Relaxed structures: TiMo3CN3

Biaxial strain was applied to TiMo3CN3 in the (0001) plane. Positive strain is tensile. The atoms and the rest of the lattice relaxed, so that the only stress is the imposed one.

TiMo3CN3 (P3m1), relaxed in LDA (Quantum ESPRESSO):
{"group": "P3m1", "cell": {"a": 2.835, "c": 11.085}, "sites": [["C", "1a", 0, 0, 0.8709], ["Mo", "1b", "1/3", "2/3", 0.2527], ["Mo", "1b", "1/3", "2/3", 0.7471], ["Mo", "1b", "1/3", "2/3", 0.9982], ["N", "1a", 0, 0, 0.6237], ["N", "1c", "2/3", "1/3", 0.1321], ["N", "1c", "2/3", "1/3", 0.3759], ["Ti", "1b", "1/3", "2/3", 0.4993]]}

TiMo3CN3 (P3m1), relaxed in vdW-DF-cx (SIESTA):
{"group": "P3m1", "cell": {"a": 2.862, "c": 11.203}, "sites": [["C", "1a", 0, 0, 0.871], ["Mo", "1b", "1/3", "2/3", 0.2524], ["Mo", "1b", "1/3", "2/3", 0.7476], ["Mo", "1b", "1/3", "2/3", 0.9979], ["N", "1a", 0, 0, 0.6234], ["N", "1c", "2/3", "1/3", 0.1318], ["N", "1c", "2/3", "1/3", 0.3765], ["Ti", "1b", "1/3", "2/3", 0.4993]]}

TiMo3CN3 (P3m1), -1.6% biaxial strain in the (0001) plane, relaxed in r2SCAN (VASP):
{"group": "P3m1", "cell": {"a": 2.83, "c": 11.297}, "sites": [["C", "1a", 0, 0, 0.8703], ["Mo", "1b", "1/3", "2/3", 0.2529], ["Mo", "1b", "1/3", "2/3", 0.7474], ["Mo", "1b", "1/3", "2/3", 0.9973], ["N", "1a", 0, 0, 0.6233], ["N", "1c", "2/3", "1/3", 0.1328], ["N", "1c", "2/3", "1/3", 0.3765], ["Ti", "1b", "1/3", "2/3", 0.4994]]}

TiMo3CN3 (P3m1), -1.6% biaxial strain in the (0001) plane, relaxed in PBEsol (VASP):
{"group": "P3m1", "cell": {"a": 2.807, "c": 11.243}, "sites": [["C", "1a", 0, 0, 0.8709], ["Mo", "1b", "1/3", "2/3", 0.2527], ["Mo", "1b", "1/3", "2/3", 0.7472], ["Mo", "1b", "1/3", "2/3", 0.9979], ["N", "1a", 0, 0, 0.6241], ["N", "1c", "2/3", "1/3", 0.1323], ["N", "1c", "2/3", "1/3", 0.3755], ["Ti", "1b", "1/3", "2/3", 0.4994]]}

TiMo3CN3 (P3m1), -1.6% biaxial strain in the (0001) plane, relaxed in vdW-DF-cx (SIESTA):
{"group": "P3m1", "cell": {"a": 2.816, "c": 11.286}, "sites": [["C", "1a", 0, 0, 0.8708], ["Mo", "1b", "1/3", "2/3", 0.2528], ["Mo", "1b", "1/3", "2/3", 0.7473], ["Mo", "1b", "1/3", "2/3", 0.9977], ["N", "1a", 0, 0, 0.6236], ["N", "1c", "2/3", "1/3", 0.132], ["N", "1c", "2/3", "1/3", 0.3763], ["Ti", "1b", "1/3", "2/3", 0.4994]]}

TiMo3CN3 (P3m1), -0.8% biaxial strain in the (0001) plane, relaxed in r2SCAN (VASP):
{"group": "P3m1", "cell": {"a": 2.853, "c": 11.255}, "sites": [["C", "1a", 0, 0, 0.8703], ["Mo", "1b", "1/3", "2/3", 0.2528], ["Mo", "1b", "1/3", "2/3", 0.7475], ["Mo", "1b", "1/3", "2/3", 0.9974], ["N", "1a", 0, 0, 0.6231], ["N", "1c", "2/3", "1/3", 0.1328], ["N", "1c", "2/3", "1/3", 0.3767], ["Ti", "1b", "1/3", "2/3", 0.4994]]}

TiMo3CN3 (P3m1), -0.8% biaxial strain in the (0001) plane, relaxed in PBEsol (VASP):
{"group": "P3m1", "cell": {"a": 2.83, "c": 11.202}, "sites": [["C", "1a", 0, 0, 0.871], ["Mo", "1b", "1/3", "2/3", 0.2526], ["Mo", "1b", "1/3", "2/3", 0.7473], ["Mo", "1b", "1/3", "2/3", 0.9979], ["N", "1a", 0, 0, 0.624], ["N", "1c", "2/3", "1/3", 0.1322], ["N", "1c", "2/3", "1/3", 0.3756], ["Ti", "1b", "1/3", "2/3", 0.4994]]}

TiMo3CN3 (P3m1), -0.8% biaxial strain in the (0001) plane, relaxed in vdW-DF-cx (SIESTA):
{"group": "P3m1", "cell": {"a": 2.839, "c": 11.245}, "sites": [["C", "1a", 0, 0, 0.8709], ["Mo", "1b", "1/3", "2/3", 0.2526], ["Mo", "1b", "1/3", "2/3", 0.7475], ["Mo", "1b", "1/3", "2/3", 0.9978], ["N", "1a", 0, 0, 0.6235], ["N", "1c", "2/3", "1/3", 0.1319], ["N", "1c", "2/3", "1/3", 0.3764], ["Ti", "1b", "1/3", "2/3", 0.4994]]}

TiMo3CN3 (P3m1), +0.8% biaxial strain in the (0001) plane, relaxed in r2SCAN (VASP):
{"group": "P3m1", "cell": {"a": 2.899, "c": 11.172}, "sites": [["C", "1a", 0, 0, 0.8705], ["Mo", "1b", "1/3", "2/3", 0.2526], ["Mo", "1b", "1/3", "2/3", 0.7477], ["Mo", "1b", "1/3", "2/3", 0.9976], ["N", "1a", 0, 0, 0.6227], ["N", "1c", "2/3", "1/3", 0.1326], ["N", "1c", "2/3", "1/3", 0.3772], ["Ti", "1b", "1/3", "2/3", 0.4993]]}

TiMo3CN3 (P3m1), +0.8% biaxial strain in the (0001) plane, relaxed in PBEsol (VASP):
{"group": "P3m1", "cell": {"a": 2.875, "c": 11.12}, "sites": [["C", "1a", 0, 0, 0.8711], ["Mo", "1b", "1/3", "2/3", 0.2524], ["Mo", "1b", "1/3", "2/3", 0.7475], ["Mo", "1b", "1/3", "2/3", 0.9981], ["N", "1a", 0, 0, 0.6238], ["N", "1c", "2/3", "1/3", 0.1321], ["N", "1c", "2/3", "1/3", 0.3758], ["Ti", "1b", "1/3", "2/3", 0.4993]]}

TiMo3CN3 (P3m1), +0.8% biaxial strain in the (0001) plane, relaxed in vdW-DF-cx (SIESTA):
{"group": "P3m1", "cell": {"a": 2.884, "c": 11.16}, "sites": [["C", "1a", 0, 0, 0.8711], ["Mo", "1b", "1/3", "2/3", 0.2523], ["Mo", "1b", "1/3", "2/3", 0.7477], ["Mo", "1b", "1/3", "2/3", 0.998], ["N", "1a", 0, 0, 0.6233], ["N", "1c", "2/3", "1/3", 0.1318], ["N", "1c", "2/3", "1/3", 0.3766], ["Ti", "1b", "1/3", "2/3", 0.4993]]}

TiMo3CN3 (P3m1), +1.6% biaxial strain in the (0001) plane, relaxed in r2SCAN (VASP):
{"group": "P3m1", "cell": {"a": 2.922, "c": 11.131}, "sites": [["C", "1a", 0, 0, 0.8705], ["Mo", "1b", "1/3", "2/3", 0.2524], ["Mo", "1b", "1/3", "2/3", 0.7478], ["Mo", "1b", "1/3", "2/3", 0.9977], ["N", "1a", 0, 0, 0.6224], ["N", "1c", "2/3", "1/3", 0.1325], ["N", "1c", "2/3", "1/3", 0.3774], ["Ti", "1b", "1/3", "2/3", 0.4992]]}

TiMo3CN3 (P3m1), +1.6% biaxial strain in the (0001) plane, relaxed in PBEsol (VASP):
{"group": "P3m1", "cell": {"a": 2.898, "c": 11.08}, "sites": [["C", "1a", 0, 0, 0.8711], ["Mo", "1b", "1/3", "2/3", 0.2523], ["Mo", "1b", "1/3", "2/3", 0.7476], ["Mo", "1b", "1/3", "2/3", 0.9982], ["N", "1a", 0, 0, 0.6237], ["N", "1c", "2/3", "1/3", 0.132], ["N", "1c", "2/3", "1/3", 0.3759], ["Ti", "1b", "1/3", "2/3", 0.4993]]}

TiMo3CN3 (P3m1), +1.6% biaxial strain in the (0001) plane, relaxed in LDA (Quantum ESPRESSO):
{"group": "P3m1", "cell": {"a": 2.88, "c": 11.004}, "sites": [["C", "1a", 0, 0, 0.8711], ["Mo", "1b", "1/3", "2/3", 0.2525], ["Mo", "1b", "1/3", "2/3", 0.7473], ["Mo", "1b", "1/3", "2/3", 0.9984], ["N", "1a", 0, 0, 0.6235], ["N", "1c", "2/3", "1/3", 0.132], ["N", "1c", "2/3", "1/3", 0.3761], ["Ti", "1b", "1/3", "2/3", 0.4992]]}

TiMo3CN3 (P3m1), +1.6% biaxial strain in the (0001) plane, relaxed in vdW-DF-cx (SIESTA):
{"group": "P3m1", "cell": {"a": 2.907, "c": 11.12}, "sites": [["C", "1a", 0, 0, 0.8711], ["Mo", "1b", "1/3", "2/3", 0.2522], ["Mo", "1b", "1/3", "2/3", 0.7478], ["Mo", "1b", "1/3", "2/3", 0.9981], ["N", "1a", 0, 0, 0.6231], ["N", "1c", "2/3", "1/3", 0.1317], ["N", "1c", "2/3", "1/3", 0.3767], ["Ti", "1b", "1/3", "2/3", 0.4993]]}

TiMo3CN3 (P3m1), +1.6% biaxial strain in the (0001) plane, other dimensions held, relaxed in r2SCAN (VASP):
{"group": "P3m1", "cell": {"a": 2.922, "c": 11.212}, "sites": [["C", "1a", 0, 0, 0.8705], ["Mo", "1b", "1/3", "2/3", 0.2524], ["Mo", "1b", "1/3", "2/3", 0.7479], ["Mo", "1b", "1/3", "2/3", 0.9974], ["N", "1a", 0, 0, 0.6228], ["N", "1c", "2/3", "1/3", 0.1328], ["N", "1c", "2/3", "1/3", 0.377], ["Ti", "1b", "1/3", "2/3", 0.4992]]}

TiMo3CN3 (P3m1), +1.6% biaxial strain in the (0001) plane, other dimensions held, relaxed in PBEsol (VASP):
{"group": "P3m1", "cell": {"a": 2.898, "c": 11.161}, "sites": [["C", "1a", 0, 0, 0.8711], ["Mo", "1b", "1/3", "2/3", 0.2522], ["Mo", "1b", "1/3", "2/3", 0.7477], ["Mo", "1b", "1/3", "2/3", 0.9979], ["N", "1a", 0, 0, 0.6241], ["N", "1c", "2/3", "1/3", 0.1322], ["N", "1c", "2/3", "1/3", 0.3755], ["Ti", "1b", "1/3", "2/3", 0.4993]]}

TiMo3CN3 (P3m1), +1.6% biaxial strain in the (0001) plane, other dimensions held, relaxed in vdW-DF-cx (SIESTA):
{"group": "P3m1", "cell": {"a": 2.907, "c": 11.203}, "sites": [["C", "1a", 0, 0, 0.8711], ["Mo", "1b", "1/3", "2/3", 0.2521], ["Mo", "1b", "1/3", "2/3", 0.7479], ["Mo", "1b", "1/3", "2/3", 0.9979], ["N", "1a", 0, 0, 0.6235], ["N", "1c", "2/3", "1/3", 0.1318], ["N", "1c", "2/3", "1/3", 0.3762], ["Ti", "1b", "1/3", "2/3", 0.4993]]}
